Relaxed structures: Na3SbS4

Films of Na3SbS4 were cut with (001) or (100) faces. Each has the bulk's composition, and bare surfaces. The in-plane lattice was held at the bulk's, and all atoms relaxed.

Na3SbS4 (P-421c), relaxed in HSE06:
{"group": "P-42_1c", "cell": {"a": 7.173, "c": 7.357}, "sites": [["Na", "2a", 0, 0, 0], ["Na", "4d", 0, 0.5, 0.0808], ["S", "8e", 0.169, 0.2076, 0.3198], ["Sb", "2b", 0, 0, 0.5]]}

Na3SbS4 (P-421c), relaxed in PBEsol:
{"group": "P-42_1c", "cell": {"a": 7.09, "c": 7.207}, "sites": [["Na", "2a", 0, 0, 0], ["Na", "4d", 0, 0.5, 0.0614], ["S", "8e", 0.1754, 0.2084, 0.3138], ["Sb", "2b", 0, 0, 0.5]]}

Na3SbS4 (P-421c), relaxed in r2SCAN:
{"group": "P-42_1c", "cell": {"a": 7.129, "c": 7.346}, "sites": [["Na", "2a", 0, 0, 0], ["Na", "4d", 0, 0.5, 0.0785], ["S", "8e", 0.1703, 0.2106, 0.3194], ["Sb", "2b", 0, 0, 0.5]]}

Na3SbS4 (P-421c), relaxed in r2SCAN+D3(BJ)-ATM:
{"group": "P-42_1c", "cell": {"a": 7.064, "c": 7.261}, "sites": [["Na", "2a", 0, 0, 0], ["Na", "4d", 0, 0.5, 0.0715], ["S", "8e", 0.1723, 0.2117, 0.3174], ["Sb", "2b", 0, 0, 0.5]]}

The (001) surface of Na3SbS4 (P-421c), 10.8 Å film, relaxed in HSE06:
24
Lattice="7.1751 0 0 0 7.1751 0 0 0 22.892" pbc="T T F"
S 2.066 2.271 6.397
S 5.109 4.904 6.397
Na 3.588 0 7.229
Sb 3.588 3.588 7.568
Na 0 0 8.041
Na 0 3.588 8.095
S 4.845 2.093 8.903
S 2.33 5.082 8.903
S 1.23 1.502 10.146
S 5.945 5.673 10.146
Na 3.588 0 10.83
Sb 0 0 11.446
Na 3.588 3.588 11.446
Na 0 3.588 12.063
S 5.673 1.23 12.746
S 1.502 5.945 12.746
S 2.093 2.33 13.989
S 5.082 4.845 13.989
Na 3.588 0 14.797
Na 0 0 14.851
Sb 3.588 3.588 15.324
Na 0 3.588 15.663
S 4.904 2.066 16.495
S 2.271 5.109 16.495

The (001) surface of Na3SbS4 (P-421c), 10.8 Å film, relaxed in PBEsol:
24
Lattice="7.0897 0 0 0 7.0897 0 0 0 22.892" pbc="T T F"
S 2.034 2.219 6.482
S 5.056 4.871 6.482
Na 3.545 0 7.431
Sb 3.545 3.545 7.676
Na 0 0 8.043
Na 0 3.545 8.138
S 4.826 2.06 9.027
S 2.264 5.03 9.027
S 1.256 1.49 10.125
S 5.834 5.6 10.125
Na 3.545 0 10.979
Sb 0 0 11.446
Na 3.545 3.545 11.446
Na 0 3.545 11.913
S 5.6 1.256 12.767
S 1.49 5.834 12.767
S 2.06 2.264 13.865
S 5.03 4.826 13.865
Na 0 0 14.849
Na 3.545 0 14.754
Sb 3.545 3.545 15.216
Na 0 3.545 15.461
S 4.871 2.034 16.41
S 2.219 5.056 16.41

The (001) surface of Na3SbS4 (P-421c), 10.8 Å film, relaxed in r2SCAN:
24
Lattice="7.1294 0 0 0 7.1294 0 0 0 22.892" pbc="T T F"
S 2.025 2.26 6.405
S 5.104 4.869 6.405
Na 3.565 0 7.225
Sb 3.565 3.565 7.577
Na 0 0 8.032
Na 0 3.565 8.158
S 4.818 2.051 8.916
S 2.312 5.079 8.916
S 1.224 1.524 10.148
S 5.905 5.606 10.148
Na 3.565 0 10.813
Sb 0 0 11.446
Na 3.565 3.565 11.446
Na 0 3.565 12.079
S 5.606 1.224 12.744
S 1.524 5.905 12.744
S 2.051 2.312 13.976
S 5.079 4.818 13.976
Na 3.565 0 14.734
Na 0 0 14.86
Sb 3.565 3.565 15.315
Na 0 3.565 15.667
S 4.869 2.025 16.487
S 2.26 5.104 16.487

The (001) surface of Na3SbS4 (P-421c), 10.8 Å film, relaxed in r2SCAN+D3(BJ)-ATM:
24
Lattice="7.0636 0 0 0 7.0636 0 0 0 22.892" pbc="T T F"
S 1.99 2.233 6.432
S 5.073 4.831 6.432
Na 3.532 0 7.27
Sb 3.532 3.532 7.606
Na 0 0 8.034
Na 0 3.532 8.194
S 4.78 2.02 8.946
S 2.284 5.044 8.946
S 1.223 1.526 10.155
S 5.841 5.537 10.155
Na 3.532 0 10.842
Sb 0 0 11.446
Na 3.532 3.532 11.446
Na 0 3.532 12.05
S 5.537 1.223 12.737
S 1.526 5.841 12.737
S 2.02 2.284 13.946
S 5.044 4.78 13.946
Na 3.532 0 14.698
Na 0 0 14.858
Sb 3.532 3.532 15.286
Na 0 3.532 15.622
S 4.831 1.99 16.46
S 2.233 5.073 16.46

The (100) surface of Na3SbS4 (P-421c), 10.6 Å film, relaxed in HSE06:
24
Lattice="7.1751 0 0 0 7.3563 0 0 0 23.0443" pbc="T T F"
S 6.013 2.183 6.522
S 1.564 5.052 6.69
Na 3.664 3.213 7.841
Sb 0.05 3.675 7.808
Na 7.172 0.021 8.036
Na 3.535 6.63 8.122
S 5.707 5.045 8.989
S 1.29 2.415 9.367
S 4.773 1.324 9.982
S 2.057 6.049 10.38
Sb 3.588 0.036 11.522
Na 0 0.738 11.522
Na 3.588 3.678 11.522
Na 0 4.354 11.522
S 5.118 6.049 12.664
S 2.402 1.324 13.062
S 5.885 2.415 13.677
S 1.468 5.045 14.055
Na 3.64 6.63 14.923
Na 0.003 0.021 15.008
Na 3.511 3.213 15.203
Sb 7.125 3.675 15.236
S 5.611 5.052 16.355
S 1.163 2.183 16.522

The (100) surface of Na3SbS4 (P-421c), 10.6 Å film, relaxed in PBEsol:
24
Lattice="7.0897 0 0 0 7.2072 0 0 0 23.0443" pbc="T T F"
S 5.862 2.111 6.575
S 1.516 4.983 6.718
Na 3.582 3.229 7.91
Sb 0.017 3.593 7.865
Na 0.006 0 8.08
Na 3.505 6.64 8.118
S 5.604 4.971 9.086
S 1.298 2.301 9.392
S 4.756 1.329 9.987
S 2.027 5.874 10.339
Sb 3.545 0.022 11.522
Na 0 0.575 11.522
Na 3.545 3.6 11.522
Na 0 4.136 11.522
S 5.063 5.874 12.705
S 2.334 1.329 13.057
S 5.791 2.301 13.652
S 1.486 4.971 13.958
Na 3.585 6.64 14.926
Na 7.084 0 14.964
Na 3.508 3.229 15.134
Sb 7.072 3.593 15.179
S 5.574 4.983 16.327
S 1.228 2.111 16.469

The (100) surface of Na3SbS4 (P-421c), 10.6 Å film, relaxed in r2SCAN:
24
Lattice="7.1294 0 0 0 7.3452 0 0 0 23.0443" pbc="T T F"
S 5.969 2.152 6.553
S 1.546 5.048 6.714
Sb 0.039 3.662 7.841
Na 3.63 3.219 7.877
Na 0.004 0.009 8.116
Na 3.522 6.662 8.113
S 5.635 5.032 9.025
S 1.291 2.411 9.415
S 4.758 1.327 9.971
S 2.026 6.043 10.369
Sb 3.565 0.04 11.522
Na 0 0.722 11.522
Na 3.565 3.68 11.522
Na 0 4.323 11.522
S 5.103 6.043 12.676
S 2.372 1.327 13.073
S 5.838 2.411 13.629
S 1.494 5.032 14.019
Na 7.125 0.009 14.928
Na 3.608 6.662 14.931
Na 3.5 3.219 15.168
Sb 7.09 3.662 15.203
S 5.583 5.048 16.33
S 1.16 2.152 16.491

The (100) surface of Na3SbS4 (P-421c), 10.6 Å film, relaxed in r2SCAN+D3(BJ)-ATM:
24
Lattice="7.0636 0 0 0 7.2618 0 0 0 23.0443" pbc="T T F"
S 5.886 2.113 6.571
S 1.528 5.007 6.728
Na 3.585 3.211 7.908
Sb 0.029 3.617 7.858
Na 0.014 0.001 8.14
Na 3.498 6.65 8.114
S 5.573 4.983 9.057
S 1.287 2.359 9.42
S 4.733 1.33 9.99
S 2.004 5.954 10.359
Sb 3.532 0.034 11.522
Na 0 0.652 11.522
Na 3.532 3.637 11.522
Na 0 4.215 11.522
S 5.059 5.954 12.685
S 2.33 1.33 13.054
S 5.777 2.359 13.625
S 1.491 4.983 13.987
Na 7.05 0.001 14.905
Na 3.565 6.65 14.931
Na 3.479 3.211 15.136
Sb 7.034 3.617 15.187
S 5.535 5.007 16.317
S 1.177 2.113 16.473
